Relaxed structures: Ti2WSi2

In Ti2WSi2, a fraction x of the Ti atoms was replaced by Zr. Every composition used one cell of 10 atoms with 4 of these sites, and the atoms and the lattice relaxed.

Ti2WSi2 (P4/mbm), relaxed in PBEsol (our DFT code):
{"group": "P4/mbm", "cell": {"a": 6.497, "c": 3.417}, "sites": [["Si", "4h", 0.1288, 0.3712, 0.5], ["Ti", "4g", 0.1721, 0.6721, 0], ["W", "2b", 0, 0, 0.5]]}

Ti2WSi2 (P4/mbm), relaxed in AM05 (VASP):
{"group": "P4/mbm", "cell": {"a": 6.489, "c": 3.405}, "sites": [["Si", "4h", 0.1287, 0.3713, 0.5], ["Ti", "4g", 0.1721, 0.6721, 0], ["W", "2b", 0, 0, 0.5]]}

Ti2WSi2 (P4/mbm), relaxed in OFR2 (VASP):
{"group": "P4/mbm", "cell": {"a": 6.494, "c": 3.444}, "sites": [["Si", "4h", 0.1286, 0.3714, 0.5], ["Ti", "4g", 0.1722, 0.6722, 0], ["W", "2b", 0, 0, 0.5]]}

Ti2WSi2 (P4/mbm), relaxed in HSE06 (our DFT code):
{"group": "P4/mbm", "cell": {"a": 6.487, "c": 3.454}, "sites": [["Si", "4h", 0.1287, 0.3713, 0.5], ["Ti", "4g", 0.1721, 0.6721, 0], ["W", "2b", 0, 0, 0.5]]}

Ti2WSi2 (P4/mbm), relaxed in HSE03 (our DFT code):
{"group": "P4/mbm", "cell": {"a": 6.492, "c": 3.456}, "sites": [["Si", "4h", 0.1287, 0.3713, 0.5], ["Ti", "4g", 0.1722, 0.6722, 0], ["W", "2b", 0, 0, 0.5]]}

ZrTi3W2Si4 (Amm2), relaxed in PBEsol (our DFT code):
{"group": "Amm2", "cell": {"a": 3.513, "b": 9.193, "c": 9.313}, "sites": [["Si", "2b", 0.5, 0, 0.1311], ["Si", "2b", 0.5, 0, 0.8794], ["Si", "4e", 0.5, 0.1319, 0.494], ["Ti", "2a", 0, 0, 0.3255], ["Ti", "4d", 0, 0.1711, 0.0025], ["W", "4e", 0.5, 0.249, 0.2489], ["Zr", "2a", 0, 0, 0.6733]]}

ZrTiWSi2 (Cmmm), relaxed in PBEsol (our DFT code):
{"group": "Cmmm", "cell": {"a": 9.185, "b": 9.433, "c": 3.605}, "sites": [["Si", "4h", 0.1356, 0.5, 0.5], ["Si", "4j", 0, 0.1233, 0.5], ["Ti", "4g", 0.1701, 0, 0], ["W", "4f", 0.25, 0.25, 0.5], ["Zr", "4i", 0, 0.3246, 0]]}

ZrTiWSi2 (Cmmm), relaxed in AM05 (VASP):
{"group": "Cmmm", "cell": {"a": 9.168, "b": 9.419, "c": 3.596}, "sites": [["Si", "4h", 0.1356, 0.5, 0.5], ["Si", "4j", 0, 0.1234, 0.5], ["Ti", "4g", 0.1701, 0, 0], ["W", "4f", 0.25, 0.25, 0.5], ["Zr", "4i", 0, 0.3246, 0]]}

ZrTiWSi2 (Cmmm), relaxed in OFR2 (VASP):
{"group": "Cmmm", "cell": {"a": 9.186, "b": 9.435, "c": 3.63}, "sites": [["Si", "4h", 0.1356, 0.5, 0.5], ["Si", "4j", 0, 0.1233, 0.5], ["Ti", "4g", 0.17, 0, 0], ["W", "4f", 0.25, 0.25, 0.5], ["Zr", "4i", 0, 0.3245, 0]]}

ZrTiWSi2 (Cmmm), relaxed in HSE06 (our DFT code):
{"group": "Cmmm", "cell": {"a": 9.188, "b": 9.431, "c": 3.637}, "sites": [["Si", "4h", 0.1357, 0.5, 0.5], ["Si", "4j", 0, 0.1234, 0.5], ["Ti", "4g", 0.1698, 0, 0], ["W", "4f", 0.25, 0.25, 0.5], ["Zr", "4i", 0, 0.3243, 0]]}

ZrTiWSi2 (Cmmm), relaxed in HSE03 (our DFT code):
{"group": "Cmmm", "cell": {"a": 9.193, "b": 9.438, "c": 3.64}, "sites": [["Si", "4h", 0.1357, 0.5, 0.5], ["Si", "4j", 0, 0.1234, 0.5], ["Ti", "4g", 0.1699, 0, 0], ["W", "4f", 0.25, 0.25, 0.5], ["Zr", "4i", 0, 0.3243, 0]]}

Zr3TiW2Si4 (Amm2), relaxed in PBEsol (our DFT code):
{"group": "Amm2", "cell": {"a": 3.681, "b": 9.436, "c": 9.307}, "sites": [["Si", "2b", 0.5, 0, 0.3738], ["Si", "2b", 0.5, 0, 0.6373], ["Si", "4e", 0.5, 0.1256, 0.9936], ["Ti", "2a", 0, 0, 0.827], ["W", "4e", 0.5, 0.25, 0.7492], ["Zr", "2a", 0, 0, 0.1718], ["Zr", "4d", 0, 0.175, 0.5023]]}

Zr2WSi2 (P4/mbm), relaxed in OFR2 (VASP):
{"group": "P4/mbm", "cell": {"a": 6.673, "c": 3.773}, "sites": [["Si", "4h", 0.1281, 0.3719, 0.5], ["W", "2b", 0, 0, 0.5], ["Zr", "4g", 0.1747, 0.6747, 0]]}

Zr2WSi2 (P4/mbm), relaxed in HSE06 (our DFT code):
{"group": "P4/mbm", "cell": {"a": 6.681, "c": 3.779}, "sites": [["Si", "4h", 0.1283, 0.3717, 0.5], ["W", "2b", 0, 0, 0.5], ["Zr", "4g", 0.1746, 0.6746, 0]]}

Zr2WSi2 (P4/mbm), relaxed in HSE03 (our DFT code):
{"group": "P4/mbm", "cell": {"a": 6.684, "c": 3.782}, "sites": [["Si", "4h", 0.1283, 0.3717, 0.5], ["W", "2b", 0, 0, 0.5], ["Zr", "4g", 0.1746, 0.6746, 0]]}
